Relaxed structures: Sr2Pd4PSb3

In Sr2Pd4PSb3, one P atom in 4 was replaced by S, As or Te. All runs used one cell of 40 atoms, in which the atoms and the lattice relaxed.

Sr2Pd4PSb3 (P-4m2), relaxed in r2SCAN:
{"group": "P-4m2", "cell": {"a": 4.603, "c": 10.509}, "sites": [["P", "1d", 0, 0, 0.5], ["Pd", "1a", 0, 0, 0], ["Pd", "1b", 0.5, 0.5, 0], ["Pd", "2g", 0, 0.5, 0.6148], ["Sb", "1c", 0.5, 0.5, 0.5], ["Sb", "2g", 0, 0.5, 0.8676], ["Sr", "2g", 0, 0.5, 0.2549]]}

Sr2Pd4PSb3 (P-4m2), relaxed in PBEsol:
{"group": "P-4m2", "cell": {"a": 4.547, "c": 10.459}, "sites": [["P", "1d", 0, 0, 0.5], ["Pd", "1a", 0, 0, 0], ["Pd", "1b", 0.5, 0.5, 0], ["Pd", "2g", 0, 0.5, 0.6162], ["Sb", "1c", 0.5, 0.5, 0.5], ["Sb", "2g", 0, 0.5, 0.8671], ["Sr", "2g", 0, 0.5, 0.2549]]}

Sr2Pd4PSb3 (P-4m2), relaxed in HSE06:
{"group": "P-4m2", "cell": {"a": 4.583, "c": 10.517}, "sites": [["P", "1d", 0, 0, 0.5], ["Pd", "1a", 0, 0, 0], ["Pd", "1b", 0.5, 0.5, 0], ["Pd", "2g", 0, 0.5, 0.616], ["Sb", "1c", 0.5, 0.5, 0.5], ["Sb", "2g", 0, 0.5, 0.8687], ["Sr", "2g", 0, 0.5, 0.2544]]}

Sr2Pd4PSb3 (P-4m2), relaxed in HSEsol:
{"group": "P-4m2", "cell": {"a": 4.531, "c": 10.428}, "sites": [["P", "1d", 0, 0, 0.5], ["Pd", "1a", 0, 0, 0], ["Pd", "1b", 0.5, 0.5, 0], ["Pd", "2g", 0, 0.5, 0.6163], ["Sb", "1c", 0.5, 0.5, 0.5], ["Sb", "2g", 0, 0.5, 0.8683], ["Sr", "2g", 0, 0.5, 0.2545]]}

S substituting for P in Sr2Pd4PSb3 (P-4m2), 1 in 4, relaxed in r2SCAN:
{"group": "I-4m2", "cell": {"a": 9.262, "c": 20.848}, "sites": [["P", "2b", 0, 0, 0.5], ["P", "4f", 0, 0.5, 0.5037], ["Pd", "2c", 0, 0.5, 0.25], ["Pd", "2d", 0, 0.5, 0.75], ["Pd", "4e", 0, 0, 0.2476], ["Pd", "8h", 0.2487, 0.2513, 0.25], ["Pd", "8i", 0, 0.2451, 0.5581], ["Pd", "8i", 0, 0.2672, 0.0555], ["S", "2a", 0, 0, 0], ["Sb", "8g", 0.2479, 0.2479, 0.5], ["Sb", "8i", 0, 0.2492, 0.6853], ["Sb", "8i", 0, 0.2513, 0.183], ["Sr", "8i", 0, 0.2489, 0.8789], ["Sr", "8i", 0, 0.2492, 0.3765]]}

S substituting for P in Sr2Pd4PSb3 (P-4m2), 1 in 4, relaxed in PBEsol:
{"group": "I-4m2", "cell": {"a": 9.14, "c": 20.779}, "sites": [["P", "2b", 0, 0, 0.5], ["P", "4f", 0, 0.5, 0.5028], ["Pd", "2c", 0, 0.5, 0.25], ["Pd", "2d", 0, 0.5, 0.75], ["Pd", "4e", 0, 0, 0.2478], ["Pd", "8h", 0.2486, 0.2514, 0.25], ["Pd", "8i", 0, 0.2461, 0.5588], ["Pd", "8i", 0, 0.263, 0.0565], ["S", "2a", 0, 0, 0], ["Sb", "8g", 0.2482, 0.2482, 0.5], ["Sb", "8i", 0, 0.2492, 0.6849], ["Sb", "8i", 0, 0.2512, 0.1828], ["Sr", "8i", 0, 0.2496, 0.3768], ["Sr", "8i", 0, 0.2496, 0.8785]]}

S substituting for P in Sr2Pd4PSb3 (P-4m2), 1 in 4, relaxed in HSE06:
{"group": "I-4m2", "cell": {"a": 9.217, "c": 20.88}, "sites": [["P", "2b", 0, 0, 0.5], ["P", "4f", 0, 0.5, 0.5038], ["Pd", "2c", 0, 0.5, 0.25], ["Pd", "2d", 0, 0.5, 0.75], ["Pd", "4e", 0, 0, 0.2474], ["Pd", "8h", 0.2486, 0.2514, 0.25], ["Pd", "8i", 0, 0.2449, 0.559], ["Pd", "8i", 0, 0.2663, 0.0559], ["S", "2a", 0, 0, 0], ["Sb", "8g", 0.2474, 0.2474, 0.5], ["Sb", "8i", 0, 0.2491, 0.686], ["Sb", "8i", 0, 0.2514, 0.1834], ["Sr", "8i", 0, 0.249, 0.8787], ["Sr", "8i", 0, 0.2494, 0.3763]]}

S substituting for P in Sr2Pd4PSb3 (P-4m2), 1 in 4, relaxed in HSEsol:
{"group": "I-4m2", "cell": {"a": 9.103, "c": 20.736}, "sites": [["P", "2b", 0, 0, 0.5], ["P", "4f", 0, 0.5, 0.5034], ["Pd", "2c", 0, 0.5, 0.25], ["Pd", "2d", 0, 0.5, 0.75], ["Pd", "4e", 0, 0, 0.2477], ["Pd", "8h", 0.2487, 0.2513, 0.25], ["Pd", "8i", 0, 0.2454, 0.5591], ["Pd", "8i", 0, 0.2644, 0.0565], ["S", "2a", 0, 0, 0], ["Sb", "8g", 0.2478, 0.2478, 0.5], ["Sb", "8i", 0, 0.2492, 0.6854], ["Sb", "8i", 0, 0.2513, 0.1832], ["Sr", "8i", 0, 0.2491, 0.8786], ["Sr", "8i", 0, 0.2495, 0.3764]]}

As substituting for P in Sr2Pd4PSb3 (P-4m2), 1 in 4, relaxed in r2SCAN:
{"group": "I-4m2", "cell": {"a": 9.224, "c": 21.022}, "sites": [["As", "2a", 0, 0, 0], ["P", "2b", 0, 0, 0.5], ["P", "4f", 0, 0.5, 0.501], ["Pd", "2c", 0, 0.5, 0.25], ["Pd", "2d", 0, 0.5, 0.75], ["Pd", "4e", 0, 0, 0.2496], ["Pd", "8h", 0.2499, 0.2501, 0.75], ["Pd", "8i", 0, 0.2516, 0.5571], ["Pd", "8i", 0, 0.2624, 0.0584], ["Sb", "8g", 0.2493, 0.2493, 0], ["Sb", "8i", 0, 0.2498, 0.6839], ["Sb", "8i", 0, 0.2506, 0.1843], ["Sr", "8i", 0, 0.248, 0.3773], ["Sr", "8i", 0, 0.251, 0.8767]]}

As substituting for P in Sr2Pd4PSb3 (P-4m2), 1 in 4, relaxed in PBEsol:
{"group": "I-4m2", "cell": {"a": 9.114, "c": 20.925}, "sites": [["As", "2a", 0, 0, 0], ["P", "2b", 0, 0, 0.5], ["P", "4f", 0, 0.5, 0.501], ["Pd", "2c", 0, 0.5, 0.25], ["Pd", "2d", 0, 0.5, 0.75], ["Pd", "4e", 0, 0, 0.2496], ["Pd", "8h", 0.2499, 0.2501, 0.75], ["Pd", "8i", 0, 0.2508, 0.558], ["Pd", "8i", 0, 0.2617, 0.0591], ["Sb", "8g", 0.2495, 0.2495, 0], ["Sb", "8i", 0, 0.2498, 0.6837], ["Sb", "8i", 0, 0.2506, 0.184], ["Sr", "8i", 0, 0.2483, 0.3772], ["Sr", "8i", 0, 0.2512, 0.8766]]}

As substituting for P in Sr2Pd4PSb3 (P-4m2), 1 in 4, relaxed in HSE06:
{"group": "I-4m2", "cell": {"a": 9.187, "c": 21.036}, "sites": [["As", "2a", 0, 0, 0], ["P", "2b", 0, 0, 0.5], ["P", "4f", 0, 0.5, 0.501], ["Pd", "2c", 0, 0.5, 0.25], ["Pd", "2d", 0, 0.5, 0.75], ["Pd", "4e", 0, 0, 0.2497], ["Pd", "8h", 0.2499, 0.2501, 0.75], ["Pd", "8i", 0, 0.2524, 0.5576], ["Pd", "8i", 0, 0.2626, 0.0591], ["Sb", "8g", 0.2493, 0.2493, 0], ["Sb", "8i", 0, 0.2498, 0.6844], ["Sb", "8i", 0, 0.2505, 0.1849], ["Sr", "8i", 0, 0.2477, 0.3771], ["Sr", "8i", 0, 0.251, 0.8763]]}

As substituting for P in Sr2Pd4PSb3 (P-4m2), 1 in 4, relaxed in HSEsol:
{"group": "I-4m2", "cell": {"a": 9.085, "c": 20.851}, "sites": [["As", "2a", 0, 0, 0], ["P", "2b", 0, 0, 0.5], ["P", "4f", 0, 0.5, 0.501], ["Pd", "2c", 0, 0.5, 0.25], ["Pd", "2d", 0, 0.5, 0.75], ["Pd", "4e", 0, 0, 0.2497], ["Pd", "8h", 0.2498, 0.2502, 0.75], ["Pd", "8i", 0, 0.2519, 0.5578], ["Pd", "8i", 0, 0.262, 0.0593], ["Sb", "8g", 0.2492, 0.2492, 0], ["Sb", "8i", 0, 0.2499, 0.6842], ["Sb", "8i", 0, 0.2505, 0.1847], ["Sr", "8i", 0, 0.2479, 0.377], ["Sr", "8i", 0, 0.251, 0.8764]]}

Te substituting for P in Sr2Pd4PSb3 (P-4m2), 1 in 4, relaxed in r2SCAN:
{"group": "I-4m2", "cell": {"a": 9.298, "c": 20.94}, "sites": [["P", "2b", 0, 0, 0.5], ["P", "4f", 0, 0.5, 0.5059], ["Pd", "2c", 0, 0.5, 0.25], ["Pd", "2d", 0, 0.5, 0.75], ["Pd", "4e", 0, 0, 0.2462], ["Pd", "8h", 0.2474, 0.2526, 0.25], ["Pd", "8i", 0, 0.2476, 0.5598], ["Pd", "8i", 0, 0.2762, 0.0559], ["Sb", "8g", 0.2453, 0.2453, 0.5], ["Sb", "8i", 0, 0.2479, 0.6865], ["Sb", "8i", 0, 0.252, 0.1831], ["Sr", "8i", 0, 0.2472, 0.3757], ["Sr", "8i", 0, 0.2564, 0.8753], ["Te", "2a", 0, 0, 0]]}

Te substituting for P in Sr2Pd4PSb3 (P-4m2), 1 in 4, relaxed in PBEsol:
{"group": "I-4m2", "cell": {"a": 9.181, "c": 20.855}, "sites": [["P", "2b", 0, 0, 0.5], ["P", "4f", 0, 0.5, 0.5056], ["Pd", "2c", 0, 0.5, 0.25], ["Pd", "2d", 0, 0.5, 0.75], ["Pd", "4e", 0, 0, 0.2463], ["Pd", "8h", 0.2475, 0.2525, 0.25], ["Pd", "8i", 0, 0.2474, 0.5604], ["Pd", "8i", 0, 0.2743, 0.0569], ["Sb", "8g", 0.2454, 0.2454, 0.5], ["Sb", "8i", 0, 0.2479, 0.6861], ["Sb", "8i", 0, 0.252, 0.1828], ["Sr", "8i", 0, 0.2474, 0.3757], ["Sr", "8i", 0, 0.2563, 0.8752], ["Te", "2a", 0, 0, 0]]}

Te substituting for P in Sr2Pd4PSb3 (P-4m2), 1 in 4, relaxed in HSE06:
{"group": "I-4m2", "cell": {"a": 9.253, "c": 20.98}, "sites": [["P", "2b", 0, 0, 0.5], ["P", "4f", 0, 0.5, 0.5057], ["Pd", "2c", 0, 0.5, 0.25], ["Pd", "2d", 0, 0.5, 0.75], ["Pd", "4e", 0, 0, 0.2462], ["Pd", "8h", 0.2474, 0.2526, 0.25], ["Pd", "8i", 0, 0.2481, 0.5606], ["Pd", "8i", 0, 0.2752, 0.0565], ["Sb", "8g", 0.2447, 0.2447, 0.5], ["Sb", "8i", 0, 0.2479, 0.6871], ["Sb", "8i", 0, 0.2518, 0.1836], ["Sr", "8i", 0, 0.2473, 0.3754], ["Sr", "8i", 0, 0.2561, 0.8752], ["Te", "2a", 0, 0, 0]]}

Te substituting for P in Sr2Pd4PSb3 (P-4m2), 1 in 4, relaxed in HSEsol:
{"group": "I-4m2", "cell": {"a": 9.148, "c": 20.806}, "sites": [["P", "2b", 0, 0, 0.5], ["P", "4f", 0, 0.5, 0.5055], ["Pd", "2c", 0, 0.5, 0.25], ["Pd", "2d", 0, 0.5, 0.75], ["Pd", "4e", 0, 0, 0.2464], ["Pd", "8h", 0.2476, 0.2524, 0.25], ["Pd", "8i", 0, 0.2482, 0.5607], ["Pd", "8i", 0, 0.2741, 0.0569], ["Sb", "8g", 0.2449, 0.2449, 0.5], ["Sb", "8i", 0, 0.248, 0.6867], ["Sb", "8i", 0, 0.2517, 0.1834], ["Sr", "8i", 0, 0.2474, 0.3755], ["Sr", "8i", 0, 0.2559, 0.8752], ["Te", "2a", 0, 0, 0]]}
